Relaxed structures: Ca2PI

In Ca2PI, every I atom was replaced by Cl or Br. Each began in the structure of Ca2PI, and the atoms and the lattice relaxed within its symmetry.

Ca2PBr (R-3m), held on the lattice of Ca2PI, relaxed in PBEsol (VASP):
{"group": "R-3m", "cell": {"a": 4.248, "c": 21.988}, "sites": [["Br", "3a", 0, 0, 0], ["Ca", "6c", 0, 0, 0.2327], ["P", "3b", 0, 0, 0.5]]}
